Tetragonal SnHgSe2 from first principles

This crystal was modelled from CdHgSe2 (I-42d) by replacing Cd by Sn.

The geometry is from PBEsol (VASP, 450 eV cutoff) under symmetry constraints. Single-point runs followed with G0W0@HSE06 (VASP). Values from the machine-learned potential PET-MAD-S 1.6 follow a separate relaxation.

Computing times, on virtual CPUs of a shared Intel Xeon server
Method | k-points | One run
PBEsol (VASP) | 5×5×5 | 1.9 min on 1 CPU
B1WC (VASP) | 3×3×3 | 3.3 min on 16 CPUs
HSE06 (VASP) | 3×3×3 | 4.6 min on 16 CPUs
G0W0@HSE06 (VASP) | 3×3×3 | 79 min on 16 CPUs
evGW0@r2SCAN (VASP) | 2×2×2 | 11 min on 16 CPUs
PET-MAD-S 1.6 | n/a | under 1 s on 1 CPU
One run is the wall time to compute the 8-atom cell from scratch, at fixed geometry with those k-points, plus any analysis of its bands, orbitals and charges, which differs between methods. Semilocal runs correct the energies, forces and stresses of B1WC (VASP) and HSE06 (VASP) for a coarse k-mesh, and a single run's time leaves them out.

A machine-learned potential finds that this structure, once disturbed, distorts and gains at least 63 meV per atom. The G0W0@HSE06 k-mesh misses a band edge, which was reached by a step of 0.47 eV along the PBEsol bands. Spin-orbit coupling is left out of the properties listed below, though the crystal holds Hg.

Property | Method and value
Band gap (eV) | PBEsol gives 0.26, G0W0@HSE06 gives 1.00
Formation energy (eV/atom) | PBEsol gives −0.128, PET-MAD-S 1.6 gives −0.161
Volume per atom (Å³) | PBEsol gives 32.92, PET-MAD-S 1.6 gives 33.90
Highest TO phonon at Γ (cm⁻¹) | PBEsol gives 157, PET-MAD-S 1.6 gives 155

The self-consistent evGW0@r2SCAN in the program VASP gives a band gap of 0.92 eV. r2SCAN in the program GPAW has no result, as it relaxes the crystal to another structure.

At 0 K, PBEsol finds a vibration that is very soft or unstable.

The crystal is tetragonal (I-42d). Its primitive cell in JSON:
{"lattice_angstrom": [[-3.2456, 3.2456, 6.2498], [3.2456, -3.2456, 6.2498], [3.2456, 3.2456, -6.2498]], "species": ["Se", "Se", "Se", "Se", "Sn", "Sn", "Hg", "Hg"], "fractional": [[0.6514, 0.625, 0.5264], [0.375, 0.9014, 0.0264], [0.0986, 0.125, 0.4736], [0.875, 0.3486, 0.9736], [0.25, 0.75, 0.5], [0.5, 0.5, 0.0], [0.75, 0.25, 0.5], [0.0, 0.0, 0.0]]}